Zn2FeBiO6 (Cmc21)

The starting structure is that of Cd2BiVO6 (Cmc21), with V replaced by Fe, and Cd replaced by Zn.

Method
VASP relaxed the atoms and the lattice in PBE+U, with PBE PAW potentials (O, Fe_pv, Zn, Bi), a 520 eV cutoff, Gaussian smearing of 0.05 eV, U = 5.3 eV on Fe d and 4×4×4 k-points along the computed cell's own vectors. r2SCAN was run once at that geometry, with no U, from the same starting spins. The spins are collinear and spin–orbit coupling is left out, so no moment has an orbital part. An atom's moment is the part within a sphere round it, so the atoms' moments needn't add up to the cell's. In a test, such moments on V to Ni lay typically 0.2 to 0.4 μB from measured ordered moments. In a test, a search of spin orders like the one below ended with antiparallel spins for three in four known antiferromagnets, and with parallel ones for seven in eight ferromagnets.

Computing times, on virtual CPUs of a shared server
Method | k-points | Work | Runs | Total CPU time
PBE+U (VASP) | 4×4×4 | 1 cell of 20 atoms, relaxed | 6 | 1.9 h
r2SCAN (VASP) | 4×4×4 | 1 cell of 20 atoms, fixed geometry | 1 | 44 min
A total includes any relaxation, mostly from another method's geometry, and further runs for band edges, spin states, other properties or references, whose cells and meshes can differ.

In a metal, r2SCAN tends to overstate moments. The PBE+U formation energy is against the pure elements, each relaxed by the same method but with no U on Fe. It includes the fitted corrections of Wang et al. (2021) that the Materials Project uses: −0.687 eV for each O and −2.256 eV for each Fe. In a test on known compounds, such values lay typically 0.05 eV per atom from measured enthalpies, and over 0.18 in one case of ten. It doesn't show whether the crystal is stable against other compounds.

Structure
The crystal is orthorhombic, Cmc21 (No. 36), with a = 8.464 Å, b = 10.469 Å, c = 5.389 Å. These and the sites are of the conventional cell, and the computed one has 20 atoms.

Element | Site | Position | Spin moment in PBE+U (μB) | Spin moment in r2SCAN (μB)
O | 8b | 0.3412, 0.2417, 0.2010 | 0.11 | 0.15
O | 8b | 0.1623, 0.4805, 0.1991 | 0.01 | 0.02
O | 4a | 0, 0.2249, 0.1623 | 0.11 | 0.14
O | 4a | 0, 0.0015, 0.9303 | 0.04 | 0.10
Fe | 4a | 0, 0.1719, 0.4998 | 4.18 | 3.93
Zn | 8b | 0.3033, 0.3870, 0.4877 | 0.02 | 0.02
Bi | 4a | 0, 0.6094, 0.4221 | 0.01 | 0.01

Results
Net spin moment of the 20-atom cell: PBE+U gives 9.58 μB, r2SCAN gives 9.55 μB
Formation energy: PBE+U gives −1.460 eV/atom
Volume: PBE+U gives 11.94 Å³ per atom

In PBE+U the state given has parallel spins, and no gap or one of under 0.1 eV. Its spins started with sizes of 5 μB on Fe. The crystal was first relaxed from a start with parallel spins, and one other pattern of signs was then tried at that geometry. The first state is the one given. The other had antiparallel spins that cancel, and lay 6 meV per atom of Fe above it. So small a difference leaves the true order open. The relaxation kept the symmetry of the atoms and their starting spins. Any distortions of under 0.02 Å were then averaged out.